Relaxed structures: Zr4NiSn

In Zr4NiSn, one Sn atom in 4 was replaced by Cd, Sb or Pb. All runs used one cell of 24 atoms, in which the atoms and the lattice relaxed.

Zr4NiSn (P4/mcc), relaxed in r2SCAN:
{"group": "P4/mcc", "cell": {"a": 6.692, "c": 5.593}, "sites": [["Ni", "2a", 0, 0, 0.25], ["Sn", "2c", 0.5, 0.5, 0.25], ["Zr", "8m", 0.141, 0.3248, 0]]}

Zr4NiSn (P4/mcc), relaxed in PBEsol:
{"group": "P4/mcc", "cell": {"a": 6.625, "c": 5.523}, "sites": [["Ni", "2a", 0, 0, 0.25], ["Sn", "2c", 0.5, 0.5, 0.25], ["Zr", "8m", 0.1403, 0.3255, 0]]}

Zr4NiSn (P4/mcc), relaxed in r2SCAN+SOC:
{"group": "P4/mcc", "cell": {"a": 6.692, "c": 5.589}, "sites": [["Ni", "2a", 0, 0, 0.25], ["Sn", "2c", 0.5, 0.5, 0.25], ["Zr", "8m", 0.1412, 0.3248, 0]]}

Zr4NiSn (P4/mcc), relaxed in HSE06:
{"group": "P4/mcc", "cell": {"a": 6.688, "c": 5.554}, "sites": [["Ni", "2a", 0, 0, 0.25], ["Sn", "2c", 0.5, 0.5, 0.25], ["Zr", "8m", 0.1421, 0.3259, 0]]}

Cd substituting for Sn in Zr4NiSn (P4/mcc), 1 in 4, relaxed in r2SCAN:
{"group": "I422", "cell": {"a": 9.494, "c": 11.085}, "sites": [["Cd", "2b", 0, 0, 0.5], ["Ni", "4c", 0, 0.5, 0], ["Ni", "4d", 0, 0.5, 0.25], ["Sn", "2a", 0, 0, 0], ["Sn", "4e", 0, 0, 0.2547], ["Zr", "16k", 0.0906, 0.2707, 0.3737], ["Zr", "16k", 0.094, 0.2645, 0.8762]]}

Cd substituting for Sn in Zr4NiSn (P4/mcc), 1 in 4, relaxed in PBEsol:
{"group": "I422", "cell": {"a": 9.396, "c": 10.941}, "sites": [["Cd", "2b", 0, 0, 0.5], ["Ni", "4c", 0, 0.5, 0], ["Ni", "4d", 0, 0.5, 0.25], ["Sn", "2a", 0, 0, 0], ["Sn", "4e", 0, 0, 0.2547], ["Zr", "16k", 0.0916, 0.2702, 0.3742], ["Zr", "16k", 0.0945, 0.2648, 0.8758]]}

Cd substituting for Sn in Zr4NiSn (P4/mcc), 1 in 4, relaxed in r2SCAN+SOC:
{"group": "I422", "cell": {"a": 9.492, "c": 11.084}, "sites": [["Cd", "2b", 0, 0, 0.5], ["Ni", "4c", 0, 0.5, 0], ["Ni", "4d", 0, 0.5, 0.25], ["Sn", "2a", 0, 0, 0], ["Sn", "4e", 0, 0, 0.2547], ["Zr", "16k", 0.0906, 0.2707, 0.3737], ["Zr", "16k", 0.094, 0.2645, 0.8762]]}

Cd substituting for Sn in Zr4NiSn (P4/mcc), 1 in 4, relaxed in HSE06:
{"group": "I422", "cell": {"a": 9.479, "c": 11.056}, "sites": [["Cd", "2b", 0, 0, 0.5], ["Ni", "4c", 0, 0.5, 0], ["Ni", "4d", 0, 0.5, 0.25], ["Sn", "2a", 0, 0, 0], ["Sn", "4e", 0, 0, 0.2544], ["Zr", "16k", 0.0901, 0.2706, 0.3729], ["Zr", "16k", 0.094, 0.2636, 0.8765]]}

Sb substituting for Sn in Zr4NiSn (P4/mcc), 1 in 4, relaxed in r2SCAN:
{"group": "I422", "cell": {"a": 9.456, "c": 11.196}, "sites": [["Ni", "4c", 0, 0.5, 0], ["Ni", "4d", 0, 0.5, 0.25], ["Sb", "2b", 0, 0, 0.5], ["Sn", "2a", 0, 0, 0], ["Sn", "4e", 0, 0, 0.2478], ["Zr", "16k", 0.0914, 0.2678, 0.8748], ["Zr", "16k", 0.092, 0.2661, 0.3747]]}

Sb substituting for Sn in Zr4NiSn (P4/mcc), 1 in 4, relaxed in PBEsol:
{"group": "I422", "cell": {"a": 9.354, "c": 11.08}, "sites": [["Ni", "4c", 0, 0.5, 0], ["Ni", "4d", 0, 0.5, 0.25], ["Sb", "2b", 0, 0, 0.5], ["Sn", "2a", 0, 0, 0], ["Sn", "4e", 0, 0, 0.2478], ["Zr", "16k", 0.092, 0.2681, 0.8749], ["Zr", "16k", 0.0928, 0.266, 0.3747]]}

Sb substituting for Sn in Zr4NiSn (P4/mcc), 1 in 4, relaxed in r2SCAN+SOC:
{"group": "I422", "cell": {"a": 9.453, "c": 11.197}, "sites": [["Ni", "4c", 0, 0.5, 0], ["Ni", "4d", 0, 0.5, 0.25], ["Sb", "2b", 0, 0, 0.5], ["Sn", "2a", 0, 0, 0], ["Sn", "4e", 0, 0, 0.2478], ["Zr", "16k", 0.0914, 0.2677, 0.8748], ["Zr", "16k", 0.0919, 0.2661, 0.3746]]}

Sb substituting for Sn in Zr4NiSn (P4/mcc), 1 in 4, relaxed in HSE06:
{"group": "I422", "cell": {"a": 9.451, "c": 11.107}, "sites": [["Ni", "4c", 0, 0.5, 0], ["Ni", "4d", 0, 0.5, 0.25], ["Sb", "2b", 0, 0, 0.5], ["Sn", "2a", 0, 0, 0], ["Sn", "4e", 0, 0, 0.2478], ["Zr", "16k", 0.0916, 0.2668, 0.8748], ["Zr", "16k", 0.0921, 0.2649, 0.3747]]}

Pb substituting for Sn in Zr4NiSn (P4/mcc), 1 in 4, relaxed in r2SCAN:
{"group": "I422", "cell": {"a": 9.465, "c": 11.252}, "sites": [["Ni", "4c", 0, 0.5, 0], ["Ni", "4d", 0, 0.5, 0.25], ["Pb", "2b", 0, 0, 0.5], ["Sn", "2a", 0, 0, 0], ["Sn", "4e", 0, 0, 0.248], ["Zr", "16k", 0.0915, 0.2687, 0.3734], ["Zr", "16k", 0.0922, 0.2671, 0.875]]}

Pb substituting for Sn in Zr4NiSn (P4/mcc), 1 in 4, relaxed in PBEsol:
{"group": "I422", "cell": {"a": 9.366, "c": 11.127}, "sites": [["Ni", "4c", 0, 0.5, 0], ["Ni", "4d", 0, 0.5, 0.25], ["Pb", "2b", 0, 0, 0.5], ["Sn", "2a", 0, 0, 0], ["Sn", "4e", 0, 0, 0.248], ["Zr", "16k", 0.0923, 0.2688, 0.3734], ["Zr", "16k", 0.0928, 0.2673, 0.875]]}

Pb substituting for Sn in Zr4NiSn (P4/mcc), 1 in 4, relaxed in r2SCAN+SOC:
{"group": "I422", "cell": {"a": 9.462, "c": 11.243}, "sites": [["Ni", "4c", 0, 0.5, 0], ["Ni", "4d", 0, 0.5, 0.25], ["Pb", "2b", 0, 0, 0.5], ["Sn", "2a", 0, 0, 0], ["Sn", "4e", 0, 0, 0.2479], ["Zr", "16k", 0.0915, 0.2684, 0.3734], ["Zr", "16k", 0.0921, 0.2671, 0.8749]]}

Pb substituting for Sn in Zr4NiSn (P4/mcc), 1 in 4, relaxed in HSE06:
{"group": "I422", "cell": {"a": 9.469, "c": 11.144}, "sites": [["Ni", "4c", 0, 0.5, 0], ["Ni", "4d", 0, 0.5, 0.25], ["Pb", "2b", 0, 0, 0.5], ["Sn", "2a", 0, 0, 0], ["Sn", "4e", 0, 0, 0.2481], ["Zr", "16k", 0.0918, 0.2674, 0.3729], ["Zr", "16k", 0.0923, 0.2659, 0.8744]]}
